Relaxed structures: Cu2ZnGeSe4

In Cu2ZnGeSe4, one Ge atom in 4 was replaced by Al, Ga or Sb. All runs used one cell of 32 atoms, in which the atoms and the lattice relaxed.

Cu2ZnGeSe4 (I-42m), relaxed in r2SCAN+SOC:
{"group": "I-42m", "cell": {"a": 5.583, "c": 11.178}, "sites": [["Cu", "4d", 0, 0.5, 0.25], ["Ge", "2b", 0, 0, 0.5], ["Se", "8i", 0.245, 0.245, 0.3709], ["Zn", "2a", 0, 0, 0]]}

Al substituting for Ge in Cu2ZnGeSe4 (I-42m), 1 in 4, relaxed in r2SCAN:
{"group": "I-4m2", "cell": {"a": 7.871, "c": 22.426}, "sites": [["Al", "2a", 0, 0, 0], ["Cu", "16j", 0.2484, 0.2506, 0.6245], ["Ge", "2b", 0, 0, 0.5], ["Ge", "2c", 0, 0.5, 0.25], ["Ge", "2d", 0, 0.5, 0.75], ["Se", "8i", 0, 0.2447, 0.9362], ["Se", "8i", 0, 0.2457, 0.4357], ["Se", "8i", 0, 0.2529, 0.6863], ["Se", "8i", 0, 0.256, 0.1845], ["Zn", "4e", 0, 0, 0.2485], ["Zn", "4f", 0, 0.5, 0.5025]]}

Al substituting for Ge in Cu2ZnGeSe4 (I-42m), 1 in 4, relaxed in PBEsol:
{"group": "I-4m2", "cell": {"a": 7.836, "c": 22.221}, "sites": [["Al", "2a", 0, 0, 0], ["Cu", "16j", 0.2483, 0.2506, 0.6246], ["Ge", "2b", 0, 0, 0.5], ["Ge", "2c", 0, 0.5, 0.25], ["Ge", "2d", 0, 0.5, 0.75], ["Se", "8i", 0, 0.2461, 0.9355], ["Se", "8i", 0, 0.2474, 0.4348], ["Se", "8i", 0, 0.2511, 0.6854], ["Se", "8i", 0, 0.2543, 0.1835], ["Zn", "4e", 0, 0, 0.2484], ["Zn", "4f", 0, 0.5, 0.5021]]}

Ga substituting for Ge in Cu2ZnGeSe4 (I-42m), 1 in 4, relaxed in r2SCAN:
{"group": "I-4m2", "cell": {"a": 7.873, "c": 22.434}, "sites": [["Cu", "16j", 0.2482, 0.2505, 0.6245], ["Ga", "2a", 0, 0, 0], ["Ge", "2b", 0, 0, 0.5], ["Ge", "2c", 0, 0.5, 0.25], ["Ge", "2d", 0, 0.5, 0.75], ["Se", "8i", 0, 0.2458, 0.4357], ["Se", "8i", 0, 0.2461, 0.9355], ["Se", "8i", 0, 0.2526, 0.6864], ["Se", "8i", 0, 0.2562, 0.1844], ["Zn", "4e", 0, 0, 0.2482], ["Zn", "4f", 0, 0.5, 0.5026]]}

Ga substituting for Ge in Cu2ZnGeSe4 (I-42m), 1 in 4, relaxed in PBEsol:
{"group": "I-4m2", "cell": {"a": 7.837, "c": 22.233}, "sites": [["Cu", "16j", 0.2481, 0.2505, 0.6247], ["Ga", "2a", 0, 0, 0], ["Ge", "2b", 0, 0, 0.5], ["Ge", "2c", 0, 0.5, 0.25], ["Ge", "2d", 0, 0.5, 0.75], ["Se", "8i", 0, 0.2472, 0.9348], ["Se", "8i", 0, 0.2475, 0.4348], ["Se", "8i", 0, 0.2509, 0.6856], ["Se", "8i", 0, 0.2546, 0.1835], ["Zn", "4e", 0, 0, 0.2481], ["Zn", "4f", 0, 0.5, 0.5022]]}

Sb substituting for Ge in Cu2ZnGeSe4 (I-42m), 1 in 4, relaxed in r2SCAN:
{"group": "I-4m2", "cell": {"a": 7.951, "c": 22.53}, "sites": [["Cu", "16j", 0.2452, 0.2457, 0.3732], ["Ge", "2b", 0, 0, 0.5], ["Ge", "2c", 0, 0.5, 0.25], ["Ge", "2d", 0, 0.5, 0.75], ["Sb", "2a", 0, 0, 0], ["Se", "8i", 0, 0.2451, 0.4358], ["Se", "8i", 0, 0.25, 0.6886], ["Se", "8i", 0, 0.2585, 0.1843], ["Se", "8i", 0, 0.2668, 0.9288], ["Zn", "4e", 0, 0, 0.2459], ["Zn", "4f", 0, 0.5, 0.5004]]}

Sb substituting for Ge in Cu2ZnGeSe4 (I-42m), 1 in 4, relaxed in PBEsol:
{"group": "I-4m2", "cell": {"a": 7.919, "c": 22.292}, "sites": [["Cu", "16j", 0.2456, 0.246, 0.3732], ["Ge", "2b", 0, 0, 0.5], ["Ge", "2c", 0, 0.5, 0.25], ["Ge", "2d", 0, 0.5, 0.75], ["Sb", "2a", 0, 0, 0], ["Se", "8i", 0, 0.2465, 0.4346], ["Se", "8i", 0, 0.2484, 0.6876], ["Se", "8i", 0, 0.2566, 0.1834], ["Se", "8i", 0, 0.2685, 0.9284], ["Zn", "4e", 0, 0, 0.2461], ["Zn", "4f", 0, 0.5, 0.0004]]}

Sb substituting for Ge in Cu2ZnGeSe4 (I-42m), 1 in 4, relaxed in r2SCAN+SOC:
{"group": "I-4m2", "cell": {"a": 7.951, "c": 22.535}, "sites": [["Cu", "16j", 0.2452, 0.2456, 0.3732], ["Ge", "2b", 0, 0, 0.5], ["Ge", "2c", 0, 0.5, 0.25], ["Ge", "2d", 0, 0.5, 0.75], ["Sb", "2a", 0, 0, 0], ["Se", "8i", 0, 0.2451, 0.4358], ["Se", "8i", 0, 0.2499, 0.6886], ["Se", "8i", 0, 0.2586, 0.1843], ["Se", "8i", 0, 0.267, 0.9288], ["Zn", "4e", 0, 0, 0.2459], ["Zn", "4f", 0, 0.5, 0.5004]]}
